Relaxed structures from a DFT study of Ti on Si's site in Si3N4 (P63/m)

They can include metastable forms and reference structures, such as a clean host or a free molecule. Learned potentials proposed many of the starting structures, and made any amorphous part.

A periodic cell (N96Si71Ti, charge -1, atomic moments summing to 0.8 μB), relaxed in r2SCAN:
168
Lattice="0 13.1731 0 11.4083 6.5866 0 -3.8028 6.5866 -11.6244" pbc="T T T"
N -2.38 8.491 -10.899
N 1.014 10.982 -10.899
N 3.797 10.98 -10.895
Si -2.202 11.699 -10.902
Si 5.389 11.666 -10.898
Si 2.408 12.008 -10.9
N -2.329 13.434 -10.905
N 5.213 13.389 -10.9
N 1.34 15.127 -10.905
Si -0.224 15.863 -10.908
Ti 7.196 15.863 -10.898
N 4.86 17.533 -10.898
N -2.793 17.603 -10.899
N -0.002 17.573 -10.902
N 7.615 17.758 -10.895
Si 1.592 18.24 -10.896
Si -1.383 18.621 -10.899
Si 6.208 18.659 -10.895
N 1.403 19.964 -10.891
N 5.183 21.752 -10.892
Si 3.591 22.436 -10.888
Si -1.602 8.1 -9.452
Si -2.417 14.351 -9.452
Si 2.182 14.68 -9.456
N 3.759 15.355 -9.453
N -1.397 6.371 -9.43
N 2.787 8.748 -9.441
N 0.001 8.779 -9.423
Si 0.199 10.492 -9.444
N -1.37 11.221 -9.447
N 6.221 11.211 -9.438
N 2.372 12.956 -9.448
Si 5.145 14.317 -9.409
N -1.028 15.382 -9.449
Si 4.018 17.06 -9.442
N 2.437 17.792 -9.449
N 6.141 19.58 -9.425
Si 1.374 20.914 -9.439
Si 6.009 21.299 -9.434
N 7.603 21.971 -9.442
Si 7.81 23.688 -9.444
N 6.473 15.314 -9.195
Si -1.379 5.429 -7.986
N -2.419 8.56 -7.971
Si 3.584 9.25 -7.987
N 1.014 10.99 -7.992
N 3.786 10.959 -7.992
Si 5.374 11.638 -7.979
Si -2.22 11.655 -8.002
Si 2.414 12.01 -7.994
N 5.138 13.339 -7.957
N -2.402 13.384 -8.01
N 1.363 15.133 -8
Si -0.21 15.856 -8.006
N 0.007 17.567 -7.988
N 4.808 17.587 -7.987
N 7.599 17.563 -7.961
Si 1.6 18.238 -7.993
Si 6.214 18.602 -7.99
N 1.413 19.96 -7.987
N 5.178 21.747 -7.979
N 8.619 24.176 -7.986
Si 7.39 15.835 -7.909
Si 2.213 14.687 -6.553
N -1.025 15.346 -6.571
Si 8.982 20.911 -6.555
N -1.407 6.377 -6.531
Si 1.377 7.735 -6.535
Si -1.59 8.103 -6.53
N 2.783 8.749 -6.535
N 0.003 8.778 -6.526
Si 0.203 10.496 -6.543
Si 7.811 10.498 -6.536
N -1.38 11.204 -6.546
N 6.224 11.194 -6.53
N 2.38 12.961 -6.543
Si 5.184 14.317 -6.526
N 6.591 15.326 -6.457
N 3.803 15.362 -6.544
Si 4.011 17.078 -6.538
N 2.427 17.785 -6.537
N 6.186 19.552 -6.534
Si 6.013 21.277 -6.534
N 7.604 21.955 -6.539
N -0.002 4.385 -5.098
Si 1.589 5.061 -5.086
Si -1.383 5.426 -5.082
N 1.407 6.786 -5.082
N 5.175 8.555 -5.083
Si 3.59 9.256 -5.088
N 1.012 10.995 -5.09
N 3.797 10.971 -5.092
N 8.618 10.998 -5.084
Si 5.388 11.648 -5.078
Si 2.416 12.013 -5.093
N 5.202 13.368 -5.069
N 1.383 15.142 -5.105
N 8.989 15.145 -5.071
Si -0.205 15.839 -5.132
N 4.817 17.579 -5.086
N 7.601 17.557 -5.067
Si 9.191 18.237 -5.094
Si 6.219 18.598 -5.084
N 9.002 19.959 -5.108
Si 7.4 15.837 -5.039
N -1.016 15.328 -3.714
Si 8.984 20.905 -3.65
N 2.426 4.617 -3.632
N 6.181 6.374 -3.633
Si 1.378 7.739 -3.631
Si 6.01 8.099 -3.632
N 0.002 8.782 -3.628
N 2.778 8.762 -3.638
N 7.601 8.777 -3.638
Si 0.206 10.499 -3.636
Si 7.812 10.492 -3.631
N 6.227 11.194 -3.63
N 2.394 12.964 -3.645
N 9.993 12.965 -3.631
Si 5.182 14.319 -3.622
Si 2.213 14.69 -3.645
Si 9.82 14.69 -3.625
N 6.587 15.331 -3.601
N 3.807 15.363 -3.644
Si 4.008 17.08 -3.634
N 10.029 17.785 -3.641
Si -0.215 2.662 -2.263
N -0.005 4.39 -2.207
Si 1.584 5.068 -2.177
Si 6.216 5.423 -2.182
N 1.407 6.798 -2.176
N 5.162 8.546 -2.187
Si 3.59 9.269 -2.192
N 1.014 11.003 -2.187
N 3.809 10.979 -2.194
N 8.61 11.002 -2.183
Si 5.401 11.652 -2.174
Si 2.424 12.016 -2.19
Si 10.018 12.016 -2.176
N 5.214 13.373 -2.169
N 1.382 15.145 -2.203
N 8.985 15.162 -2.179
Si 7.39 15.836 -2.159
N 7.589 17.547 -2.172
N 4.816 17.577 -2.183
Si 9.177 18.224 -2.192
N 8.938 19.926 -2.219
N 10.274 8.729 -0.978
Si 8.946 7.73 -0.768
Si 4.003 3.905 -0.729
N 2.434 4.634 -0.731
N 6.174 6.37 -0.728
Si 1.387 7.765 -0.733
Si 5.983 8.093 -0.728
N -0.002 8.798 -0.728
N 2.776 8.796 -0.744
N 7.56 8.768 -0.727
Si 0.204 10.515 -0.729
Si 7.82 10.473 -0.729
N 6.239 11.204 -0.72
N 2.407 12.957 -0.745
N 9.946 12.993 -0.74
Si 5.177 14.327 -0.719
Si 2.201 14.686 -0.721
Si 9.813 14.713 -0.726
N 6.59 15.334 -0.71
N 3.805 15.365 -0.748
N 10.024 17.798 -0.733

A periodic cell (N48Si35Ti), relaxed in HSE06:
84
Lattice="3.8028 -6.5866 5.8122 -7.6055 0 5.8122 -3.8028 -6.5866 -5.8122" pbc="T T T"
N -2.78 -8.761 -2.178
N -6.234 -6.41 -2.152
N -2.418 -4.604 -2.174
Si -4.018 -3.924 -2.125
N -1.096 -11.025 -0.873
Si -3.581 -9.275 -0.728
N -5.162 -8.558 -0.719
N -9.004 -6.799 -0.734
N -1.43 -6.776 -0.731
Si -6.219 -5.441 -0.712
Si -1.585 -5.05 -0.722
N -4.81 -4.431 -0.681
N -1.371 -1.963 -0.732
Ti -0.285 -10.501 0.728
N -7.596 -8.78 0.718
N -2.741 -8.803 0.728
N 0.028 -8.659 0.728
Si -6.005 -8.109 0.729
Si -8.977 -7.738 0.726
Si -1.387 -7.701 0.728
N -6.198 -6.387 0.739
N -2.412 -4.599 0.735
Si -4.003 -3.912 0.748
N -3.795 -2.195 0.729
Si -2.203 -1.517 0.726
Si -2.471 -12.049 2.214
Si -5.41 -11.659 2.171
N -3.825 -10.985 2.175
Si -3.584 -9.275 2.182
N -5.164 -8.554 2.178
N -9.004 -6.797 2.186
N -1.434 -6.778 2.189
Si -6.215 -5.434 2.185
Si 1.388 -5.422 2.169
Si -9.173 -5.073 2.193
Si -1.583 -5.053 2.187
N -7.588 -4.389 2.195
N -4.813 -4.417 2.186
N 0.008 -4.383 2.184
Si -7.385 -2.674 2.181
Si 0.219 -2.668 2.179
N -1.367 -1.965 2.182
N -1.095 -11.033 2.326
N -6.233 -11.207 3.625
Si -7.818 -10.496 3.58
N -7.597 -8.781 3.629
N -2.78 -8.765 3.631
N -0.005 -8.795 3.639
Si -6.004 -8.106 3.633
Si 1.587 -8.124 3.621
Si -8.982 -7.741 3.637
Si -1.38 -7.744 3.631
N -6.192 -6.381 3.636
N 1.366 -6.408 3.6
N -2.425 -4.608 3.634
Si -4.009 -3.911 3.627
N -6.579 -2.171 3.632
N -3.797 -2.203 3.624
Si -2.207 -1.535 3.641
Si -5.172 -1.158 3.628
Si 1.335 -5.46 5.048
Si -5.372 -11.664 5.069
N -3.786 -10.977 5.072
Si -3.583 -9.263 5.084
N -5.163 -8.55 5.083
N -1.408 -6.796 5.085
Si -6.216 -5.417 5.077
Si -1.604 -5.072 5.084
N -7.598 -4.381 5.088
N -4.821 -4.396 5.067
N -0.02 -4.398 5.085
Si -7.389 -2.665 5.084
N -6.164 -11.237 6.537
N -2.776 -8.767 6.538
Si -5.977 -8.063 6.534
Si -1.376 -7.746 6.536
N 1.416 -6.374 6.536
N -6.15 -6.346 6.527
N -2.439 -4.625 6.531
Si -4.014 -3.906 6.514
N -6.582 -2.165 6.538
N -5.164 -8.552 7.987
N -1.404 -6.795 7.986
N -4.82 -4.401 7.952

A periodic cell (N48Si35Ti, charge -1, net moment 1 μB), relaxed in HSE06:
84
Lattice="3.8028 -6.5866 5.8122 -7.6055 0 5.8122 -3.8028 -6.5866 -5.8122" pbc="T T T"
N -2.782 -8.753 -2.179
N -2.406 -4.59 -2.174
N -6.256 -6.425 -2.143
Si -4.018 -3.935 -2.109
N -1.126 -11.031 -0.959
Si -3.57 -9.287 -0.727
N -5.153 -8.561 -0.717
N -8.995 -6.806 -0.742
N -1.45 -6.763 -0.737
Si -6.218 -5.444 -0.714
Si -1.582 -5.042 -0.729
N -4.801 -4.444 -0.654
N -1.37 -1.961 -0.734
Ti -0.375 -10.482 0.728
N -7.591 -8.779 0.709
N -2.728 -8.815 0.728
N 0.02 -8.591 0.733
Si -5.999 -8.11 0.73
Si -8.973 -7.73 0.725
Si -1.381 -7.684 0.73
N -6.197 -6.39 0.743
N -2.399 -4.587 0.739
N -3.793 -2.196 0.735
Si -2.202 -1.511 0.725
Si -3.996 -3.914 0.757
Si -2.455 -12.041 2.22
Si -5.409 -11.662 2.173
N -3.829 -10.993 2.166
Si -3.575 -9.288 2.182
N -5.155 -8.555 2.178
N -8.991 -6.801 2.191
N -1.464 -6.767 2.198
Si -6.219 -5.436 2.188
Si 1.401 -5.422 2.169
Si -9.187 -5.07 2.168
Si -1.577 -5.047 2.191
N -7.585 -4.391 2.202
N -4.808 -4.426 2.191
N 0.016 -4.38 2.185
Si -7.39 -2.679 2.181
Si 0.223 -2.664 2.179
N -1.366 -1.965 2.182
N -1.123 -11.046 2.411
N -6.224 -11.207 3.621
Si -7.814 -10.503 3.568
N -7.592 -8.781 3.619
N -2.786 -8.762 3.634
Si -6 -8.111 3.635
Si 1.577 -8.128 3.615
Si -8.976 -7.741 3.64
Si -1.382 -7.747 3.63
N -6.186 -6.383 3.639
N 1.341 -6.419 3.588
N -2.419 -4.6 3.638
Si -4.005 -3.913 3.625
N -6.576 -2.173 3.63
N -3.794 -2.21 3.618
Si -2.206 -1.538 3.645
Si -5.167 -1.16 3.627
N -0.011 -8.801 3.657
Si 1.351 -5.452 5.04
Si -5.384 -11.662 5.091
N -3.782 -10.981 5.066
Si -3.587 -9.27 5.084
N -5.159 -8.546 5.085
N -1.418 -6.8 5.086
Si -6.209 -5.416 5.079
Si -1.601 -5.075 5.087
N -7.591 -4.378 5.092
N -4.816 -4.392 5.059
N -0.024 -4.405 5.085
Si -7.387 -2.661 5.083
N -6.157 -11.266 6.535
N -2.776 -8.774 6.539
Si -5.996 -8.065 6.534
Si -1.378 -7.751 6.536
N 1.42 -6.374 6.535
N -6.123 -6.333 6.524
N -2.439 -4.628 6.529
Si -4.009 -3.904 6.504
N -6.581 -2.16 6.537
N -4.813 -4.396 7.93
N -5.162 -8.549 7.986
N -1.41 -6.801 7.983

A periodic cell (N48Si35Ti, charge -2), relaxed in HSE06:
84
Lattice="3.8028 -6.5866 5.8122 -7.6055 0 5.8122 -3.8028 -6.5866 -5.8122" pbc="T T T"
N -2.786 -8.744 -2.173
N -6.264 -6.4 -2.203
N -2.382 -4.588 -2.15
Si -3.978 -3.92 -2.058
N -1.062 -11.022 -1.026
Si -6.234 -5.448 -0.768
Si -3.587 -9.282 -0.722
N -5.16 -8.535 -0.721
N -9.021 -6.8 -0.739
N -1.445 -6.769 -0.725
Si -1.567 -5.048 -0.715
N -1.375 -2.013 -0.723
N -4.804 -4.466 -0.637
Ti -0.552 -10.515 0.732
N -7.595 -8.773 0.703
N -2.73 -8.811 0.733
N -0.005 -8.635 0.739
Si -6.006 -8.091 0.724
Si -8.98 -7.724 0.728
Si -1.377 -7.696 0.739
N -6.223 -6.376 0.73
Si -2.231 -1.603 0.734
N -2.397 -4.61 0.755
Si -4.013 -3.965 0.777
N -3.827 -2.26 0.755
Si -2.382 -11.955 2.051
Si -5.383 -11.667 2.171
N -3.827 -10.978 2.166
Si -3.584 -9.285 2.186
N -5.155 -8.526 2.177
N -9.011 -6.792 2.194
N -1.459 -6.775 2.208
Si -6.25 -5.437 2.187
Si 1.424 -5.433 2.229
Si -9.229 -5.058 2.157
Si -1.563 -5.053 2.209
N -4.82 -4.456 2.211
N -7.615 -4.39 2.2
N 0.029 -4.393 2.195
Si -7.41 -2.678 2.188
Si 0.223 -2.679 2.19
N -1.377 -2.017 2.192
N -1.051 -11.055 2.487
Si -7.772 -10.484 3.529
N -6.197 -11.195 3.607
N -7.585 -8.761 3.59
N -2.791 -8.76 3.644
Si -6 -8.095 3.639
Si 1.581 -8.082 3.649
Si -1.378 -7.752 3.644
Si -8.979 -7.737 3.643
N -2.424 -4.616 3.646
Si -4.004 -3.919 3.63
N -6.581 -2.18 3.636
N -3.798 -2.213 3.624
Si -2.214 -1.497 3.631
Si -5.169 -1.16 3.631
N 0.001 -8.785 3.698
N -6.2 -6.375 3.651
N 1.373 -6.389 3.658
Si -5.418 -11.648 5.109
N -3.806 -10.981 5.08
Si -3.6 -9.274 5.091
N -5.172 -8.541 5.094
N -1.436 -6.809 5.099
Si -6.201 -5.43 5.109
Si -1.587 -5.081 5.092
N -7.578 -4.392 5.115
N -4.811 -4.403 5.063
N -0.03 -4.391 5.085
Si -7.386 -2.675 5.092
Si 1.424 -5.362 5.218
N -6.245 -11.258 6.537
N -2.792 -8.774 6.547
Si -1.376 -7.767 6.544
N 1.345 -6.511 6.538
N -2.43 -4.625 6.531
Si -3.999 -3.904 6.496
N -6.582 -2.163 6.545
Si -6.026 -8.086 6.553
N -6.126 -6.349 6.558
N -4.801 -4.385 7.913
N -5.178 -8.546 8.005
N -1.43 -6.811 7.985

A periodic cell (N48Si35Ti, charge -3, net moment 1 μB), relaxed in HSE06:
84
Lattice="3.8028 -6.5866 5.8122 -7.6055 0 5.8122 -3.8028 -6.5866 -5.8122" pbc="T T T"
N -2.794 -8.741 -2.171
N -6.327 -6.407 -2.2
N -2.344 -4.555 -2.135
Si -3.975 -3.972 -2.077
N -1.031 -11.134 -1.058
Si -6.246 -5.457 -0.784
Si -3.599 -9.28 -0.722
N -5.171 -8.526 -0.722
N -9.036 -6.789 -0.73
N -1.454 -6.759 -0.733
Si -1.555 -5.038 -0.71
N -1.385 -2.019 -0.723
N -4.802 -4.494 -0.639
Ti -0.59 -10.437 0.735
N -7.605 -8.768 0.704
N -2.736 -8.792 0.726
N 0.013 -8.564 0.737
Si -6.016 -8.085 0.723
Si -8.991 -7.715 0.731
Si -1.381 -7.675 0.737
N -6.239 -6.374 0.732
Si -2.254 -1.626 0.734
N -2.396 -4.607 0.757
Si -4.023 -3.989 0.771
N -3.846 -2.29 0.752
Si -2.367 -11.92 1.956
Si -5.378 -11.66 2.174
N -3.833 -10.965 2.175
Si -3.591 -9.281 2.178
N -5.162 -8.517 2.175
N -9.014 -6.783 2.195
N -1.477 -6.771 2.213
Si -6.256 -5.44 2.189
Si 1.422 -5.434 2.248
Si -1.566 -5.051 2.212
Si -9.232 -5.036 2.158
N -4.818 -4.473 2.215
N -7.604 -4.383 2.213
N 0.024 -4.391 2.195
Si -7.408 -2.672 2.193
Si 0.213 -2.678 2.194
N -1.388 -2.022 2.194
N -0.957 -11.248 2.507
Si -7.776 -10.509 3.543
N -6.181 -11.171 3.602
N -7.598 -8.769 3.603
N -2.791 -8.768 3.634
Si -6.011 -8.102 3.642
Si 1.562 -8.086 3.646
Si -1.375 -7.761 3.641
Si -8.984 -7.734 3.64
N -2.432 -4.615 3.645
Si -4.007 -3.916 3.627
N -6.58 -2.175 3.643
N -3.809 -2.214 3.621
Si -2.23 -1.482 3.628
Si -5.17 -1.145 3.636
N -0.014 -8.818 3.68
N -6.209 -6.377 3.656
N 1.318 -6.403 3.656
Si -5.423 -11.627 5.115
N -3.801 -10.974 5.079
Si -3.596 -9.274 5.089
N -5.162 -8.528 5.09
N -1.451 -6.815 5.096
Si -6.194 -5.424 5.113
Si -1.593 -5.084 5.09
N -7.566 -4.385 5.128
N -4.808 -4.396 5.061
N -0.051 -4.382 5.071
Si -7.392 -2.667 5.094
Si 1.42 -5.335 5.294
N -6.204 -11.205 6.541
N -2.792 -8.775 6.548
Si -1.372 -7.768 6.544
N 1.25 -6.566 6.533
N -2.434 -4.626 6.531
Si -4.002 -3.901 6.501
Si -6.007 -8.065 6.555
N -6.1 -6.329 6.561
N -6.591 -2.157 6.551
N -4.807 -4.38 7.912
N -5.17 -8.534 8.009
N -1.447 -6.809 7.985

A periodic cell (N48Si35Ti, charge -4), relaxed in HSE06:
84
Lattice="3.8028 -6.5866 5.8122 -7.6055 0 5.8122 -3.8028 -6.5866 -5.8122" pbc="T T T"
N -2.775 -8.743 -2.196
N -6.281 -6.37 -2.202
N -2.4 -4.57 -2.174
Si -6.022 -8.088 -2.117
Si -6.233 -5.44 -0.751
N -5.266 -8.537 -0.72
N -9.025 -6.77 -0.73
N -1.415 -6.75 -0.738
Si -1.583 -5.038 -0.738
N -4.803 -4.449 -0.696
N -1.41 -1.975 -0.724
Si -2.782 -9.635 -0.618
Ti -0.646 -10.419 0.469
Si -6.014 -8.097 0.679
Si -9.008 -7.707 0.742
Si -1.377 -7.668 0.749
N -6.239 -6.357 0.738
N -2.418 -4.588 0.728
Si -4.027 -3.933 0.734
N -3.843 -2.221 0.729
N -7.645 -8.761 0.754
N -2.801 -8.635 0.841
N 0.015 -8.574 0.792
Si -2.245 -1.552 0.751
Si -2.404 -11.971 2.122
Si -5.345 -11.613 2.132
N -3.79 -10.93 2.115
Si -9.221 -5.03 2.139
Si -3.626 -9.212 2.195
N -5.212 -8.518 2.19
N -8.999 -6.776 2.206
N -1.453 -6.724 2.216
Si -6.252 -5.434 2.187
Si 1.379 -5.426 2.204
Si -1.582 -5.016 2.193
N -7.599 -4.369 2.228
N -4.829 -4.432 2.186
N 0.008 -4.357 2.159
Si -7.408 -2.661 2.2
Si 0.184 -2.637 2.226
N -1.419 -1.995 2.2
N -1.046 -11.034 2.327
N -6.076 -11.093 3.565
Si -7.745 -10.631 3.581
Si -0.211 -10.509 3.646
Si 1.548 -8.081 3.63
Si -1.391 -7.713 3.64
N 1.277 -6.404 3.605
N -2.453 -4.584 3.621
Si -4.024 -3.877 3.617
N -3.844 -2.178 3.588
N -6.601 -2.141 3.647
Si -5.19 -1.118 3.631
N -7.602 -8.85 3.668
N -0.032 -8.783 3.673
N -2.812 -8.72 3.66
Si -6.036 -8.128 3.651
Si -8.974 -7.771 3.652
N -6.223 -6.382 3.65
N -8.231 -11.692 4.769
N 0.019 -4.447 4.996
Si -5.409 -11.61 5.105
N -3.78 -10.956 5.075
Si -3.6 -9.25 5.1
N -5.166 -8.515 5.105
N -1.462 -6.768 5.095
Si -6.221 -5.408 5.092
Si -1.564 -5.007 5.057
N -7.596 -4.357 5.098
N -4.825 -4.38 5.06
Si -7.417 -2.633 5.1
Si 1.513 -5.396 5.172
N -6.162 -11.146 6.532
Si -1.39 -7.722 6.533
N -6.131 -6.322 6.535
N -2.426 -4.593 6.51
Si -4.011 -3.883 6.515
N -2.792 -8.752 6.56
Si -6.019 -8.066 6.559
N 1.349 -6.459 6.569
N -6.629 -2.123 6.552
N -4.804 -4.422 7.938
N -5.165 -8.519 8.011
N -1.438 -6.767 7.978

A periodic cell (N48Si35Ti, charge +1, net moment 1 μB), relaxed in HSE06:
84
Lattice="3.8028 -6.5866 5.8122 -7.6055 0 5.8122 -3.8028 -6.5866 -5.8122" pbc="T T T"
N -2.781 -8.777 -2.184
N -2.438 -4.607 -2.173
N -6.241 -6.403 -2.146
N -1.088 -11.032 -0.868
Si -3.582 -9.279 -0.728
N -5.155 -8.549 -0.723
N -9.001 -6.797 -0.731
N -1.437 -6.788 -0.736
Si -6.219 -5.444 -0.704
Si -1.64 -5.084 -0.73
N -4.817 -4.43 -0.68
N -1.379 -1.954 -0.734
Ti -0.289 -10.498 0.73
N -7.591 -8.779 0.718
N -2.733 -8.817 0.726
N 0.025 -8.66 0.728
Si -5.998 -8.113 0.728
Si -8.966 -7.737 0.722
Si -1.39 -7.708 0.732
N -2.414 -4.595 0.727
Si -4.01 -3.903 0.742
N -3.796 -2.192 0.728
Si -2.21 -1.507 0.73
N -6.206 -6.386 0.751
N 0.008 -4.385 2.1
Si -2.473 -12.049 2.214
Si -5.41 -11.656 2.174
N -3.825 -10.987 2.183
Si -3.584 -9.279 2.181
N -5.161 -8.556 2.178
N -9.007 -6.805 2.189
N -1.444 -6.782 2.189
Si -6.181 -5.451 2.195
Si 1.403 -5.422 2.162
Si -9.207 -5.094 2.204
Si -1.59 -5.063 2.177
N -4.806 -4.415 2.188
Si 0.216 -2.659 2.17
Si -7.385 -2.635 2.195
N -1.365 -1.958 2.179
N -1.098 -11.035 2.322
N -7.588 -4.389 2.31
N -6.227 -11.202 3.632
Si -7.816 -10.505 3.583
N -7.595 -8.789 3.629
N -2.781 -8.775 3.633
N -0.013 -8.793 3.639
Si -5.999 -8.128 3.634
Si 1.571 -8.117 3.618
Si -8.982 -7.761 3.633
Si -1.39 -7.744 3.636
N -6.179 -6.397 3.637
N 1.356 -6.403 3.59
N -2.415 -4.601 3.624
Si -3.995 -3.901 3.624
N -6.571 -2.151 3.636
N -3.79 -2.198 3.624
Si -2.202 -1.526 3.641
Si -5.154 -1.143 3.625
Si -0.236 -10.502 3.686
Si 1.338 -5.458 5.043
N -7.599 -4.384 5.018
Si -5.374 -11.664 5.077
N -3.786 -10.976 5.123
Si -3.581 -9.26 5.089
N -5.162 -8.556 5.088
N -1.419 -6.796 5.087
Si -6.159 -5.447 5.069
Si -1.605 -5.073 5.081
N -4.81 -4.393 5.062
N -0.021 -4.401 5.062
Si -7.392 -2.603 5.076
N -6.156 -11.229 6.548
N -2.776 -8.776 6.549
Si -5.982 -8.073 6.532
Si -1.376 -7.744 6.538
N 1.41 -6.368 6.532
N -6.151 -6.349 6.52
N -2.432 -4.621 6.53
Si -4.003 -3.904 6.514
N -6.579 -2.166 6.528
N -4.813 -4.402 7.948
N -5.167 -8.548 7.989
N -1.404 -6.79 7.983

A periodic cell (N48Si35Ti, charge +2), relaxed in HSE06:
84
Lattice="3.8028 -6.5866 5.8122 -7.6055 0 5.8122 -3.8028 -6.5866 -5.8122" pbc="T T T"
N -2.773 -8.771 -2.185
N -2.426 -4.534 -2.177
N -6.269 -6.44 -2.137
N -1.161 -11.061 -0.905
Si -3.606 -9.324 -0.78
N -1.521 -6.73 -0.763
N -5.139 -8.548 -0.703
N -9.058 -6.726 -0.699
Si -6.237 -5.453 -0.714
Si -1.585 -4.962 -0.746
N -4.825 -4.434 -0.693
N -1.36 -1.989 -0.73
Ti -0.726 -10.31 0.723
N -2.664 -8.858 0.718
N -7.616 -8.771 0.748
Si -6.018 -8.112 0.733
Si -8.99 -7.706 0.73
Si -1.99 -7.289 0.722
N -6.21 -6.391 0.74
N -2.457 -4.692 0.74
N -3.775 -2.219 0.713
Si -2.192 -1.537 0.725
Si -4.042 -3.922 0.75
Si -2.516 -12.108 2.224
N -3.848 -11.011 2.164
Si -3.599 -9.329 2.224
N -5.134 -8.537 2.17
N -9.066 -6.73 2.17
N -1.508 -6.741 2.205
Si 1.364 -5.473 2.163
Si -6.241 -5.438 2.185
Si -9.197 -4.989 2.201
Si -1.59 -4.976 2.225
N -7.597 -4.371 2.192
N -4.834 -4.425 2.197
N 0.011 -4.391 2.177
Si -7.282 -2.675 2.212
Si 0.227 -2.671 2.168
N -1.372 -1.997 2.188
N -1.14 -11.093 2.342
N 0.016 -8.796 3.515
N -6.251 -11.159 3.612
Si -7.854 -10.499 3.583
N -2.702 -8.827 3.598
Si -5.978 -8.091 3.634
Si 1.628 -8.131 3.613
Si -1.353 -7.757 3.626
Si -8.999 -7.724 3.607
N -6.255 -6.387 3.627
N 1.3 -6.438 3.596
Si -4.053 -3.908 3.65
Si -0.245 -10.509 3.664
N -7.606 -8.761 3.705
N -2.448 -4.582 3.653
N -6.503 -2.208 3.676
N -3.803 -2.201 3.665
Si -2.209 -1.558 3.65
Si -5.159 -1.126 3.664
Si -5.4 -11.583 5.047
N -4.977 -8.413 5.011
Si 1.282 -5.512 5.04
N -3.794 -10.966 5.071
Si -3.488 -9.271 5.072
N -1.409 -6.812 5.076
Si -6.241 -5.467 5.087
Si -1.643 -5.089 5.096
N -7.592 -4.386 5.11
N -4.844 -4.446 5.09
N -0.05 -4.421 5.092
Si -7.359 -2.667 5.095
N -6.234 -10.953 6.53
N -6.722 -9.556 6.519
N -2.704 -8.807 6.542
Si -5.705 -8.116 6.532
Si -1.341 -7.748 6.545
N -6.269 -6.48 6.528
N 1.373 -6.405 6.536
N -2.465 -4.625 6.533
Si -4.043 -3.91 6.521
N -6.573 -2.162 6.548
N -4.847 -4.436 7.948
N -4.976 -8.42 8.048
N -1.407 -6.797 7.999
Si -1.642 -5.081 7.977

A periodic cell (N48Si35Ti, charge +1, net moment 1 μB), relaxed in HSE06:
84
Lattice="3.8028 -6.5866 5.8122 -7.6055 0 5.8122 -3.8028 -6.5866 -5.8122" pbc="T T T"
N -2.788 -8.763 -2.184
N -2.425 -4.548 -2.173
N -6.265 -6.429 -2.143
N -1.171 -11.025 -0.891
Si -3.616 -9.314 -0.767
N -1.506 -6.742 -0.751
N -5.16 -8.552 -0.709
N -9.056 -6.736 -0.7
Si -6.228 -5.444 -0.718
Si -1.607 -4.994 -0.723
N -4.82 -4.424 -0.696
N -1.359 -1.972 -0.727
Ti -0.783 -10.16 0.726
N -2.707 -8.897 0.717
N -7.622 -8.773 0.745
Si -6.023 -8.109 0.73
Si -8.998 -7.712 0.732
Si -1.571 -7.569 0.718
N -6.214 -6.387 0.736
N -2.436 -4.589 0.738
Si -4.031 -3.905 0.744
N -3.79 -2.197 0.714
Si -2.2 -1.527 0.726
Si -2.504 -12.081 2.219
Si -5.449 -11.665 2.17
N -3.858 -11.008 2.174
Si -3.607 -9.318 2.208
N -5.155 -8.545 2.17
N -1.491 -6.75 2.189
N -9.063 -6.739 2.17
Si 1.353 -5.471 2.168
Si -6.235 -5.435 2.181
Si -9.197 -4.999 2.201
Si -1.61 -5.005 2.196
N -7.593 -4.374 2.201
N -4.834 -4.416 2.189
N -0.002 -4.396 2.177
Si -7.29 -2.677 2.214
Si 0.214 -2.676 2.173
N -1.375 -1.98 2.188
N -1.147 -11.054 2.333
N 0.016 -8.788 3.527
N -6.256 -11.164 3.62
Si -7.86 -10.5 3.599
N -2.715 -8.811 3.593
Si -5.987 -8.093 3.632
Si 1.626 -8.119 3.619
Si -9.008 -7.717 3.616
Si -1.359 -7.744 3.618
N -6.244 -6.385 3.623
N 1.311 -6.425 3.606
N -2.456 -4.596 3.641
Si -4.052 -3.912 3.645
Si -2.215 -1.547 3.646
Si -0.24 -10.507 3.652
N -7.613 -8.761 3.7
N -6.511 -2.213 3.68
N -3.808 -2.201 3.66
Si -5.166 -1.131 3.663
N -4.986 -8.413 5.01
Si 1.29 -5.487 5.048
Si -5.398 -11.59 5.057
N -3.789 -10.965 5.063
Si -3.494 -9.268 5.064
N -1.424 -6.808 5.076
Si -6.251 -5.468 5.086
Si -1.647 -5.085 5.087
N -7.605 -4.397 5.11
N -4.849 -4.446 5.09
N -0.062 -4.418 5.082
Si -7.373 -2.678 5.099
N -6.2 -10.989 6.534
N -6.699 -9.598 6.528
N -2.717 -8.803 6.541
Si -5.727 -8.143 6.534
Si -1.357 -7.739 6.543
N -6.277 -6.489 6.529
N 1.368 -6.395 6.537
N -2.471 -4.627 6.532
Si -4.049 -3.912 6.525
N -6.581 -2.169 6.549
N -1.427 -6.797 8.002
N -4.85 -4.439 7.952
N -4.978 -8.413 8.053
